Orthorhombic Pt3Pd5 from first principles

The starting structure is that of Pd (Fm-3m), with 3/8 of the Pd replaced by Pt in one ordered arrangement.

The geometry is from PBEsol (VASP, 450 eV cutoff) under symmetry constraints. Values from the machine-learned potential MACE-MPA-0 follow a separate relaxation.

Computing times, on virtual CPUs of a shared server
Method | k-points | One run
PBEsol (VASP) | 8×8×7 | 3.2 min on 2 CPUs
MACE-MPA-0 | n/a | under 1 s on 1 CPU
One run is the wall time to compute the 8-atom cell from scratch, at fixed geometry with those k-points, plus any analysis of its bands, orbitals and charges, which differs between methods.

The density of states is a broadened average over interpolated bands, and can be 20% or more from the value at the Fermi level itself.

{"space_group": "Cmm2 (No. 35)", "abc_angstrom": [5.494, 7.77, 5.5], "angles": [90, 90, 90], "sites": [["Pd", "2a", 0, 0, 0.9997], ["Pd", "2a", 0, 0, 0.4988], ["Pd", "2b", 0, 0.5, 0.5002], ["Pd", "4c", 0.25, 0.25, 0.7502], ["Pt", "2b", 0, 0.5, 0.0021], ["Pt", "4c", 0.25, 0.25, 0.2494]]}

Formation energy (eV/atom): PBEsol gives −0.021, MACE-MPA-0 gives −0.027
Volume per atom (Å³): PBEsol gives 14.68, MACE-MPA-0 gives 15.46
Bulk modulus (GPa): MACE-MPA-0 gives 188
Density of states at E_F (states/eV per atom): PBEsol gives 1.95

It has no band gap in PBEsol, and the states at the Fermi level are mainly Pd d and Pt d. The force field EAM disagrees on the bulk modulus, giving 256 GPa.

At 0 K, MACE-MPA-0 finds no imaginary vibration in a supercell of 64 atoms.